Relaxed structures: CaAl2

In CaAl2, every Ca atom was replaced by Mg, Sr or La. Each began in the structure of CaAl2, and the atoms and the lattice relaxed within its symmetry.

MgAl2 (Fd-3m), relaxed in PBEsol (VASP):
{"group": "Fd-3m", "origin": 2, "cell": {"a": 7.63}, "sites": [["Al", "16d", 0, 0, 0.5], ["Mg", "8a", 0.125, 0.125, 0.125]]}
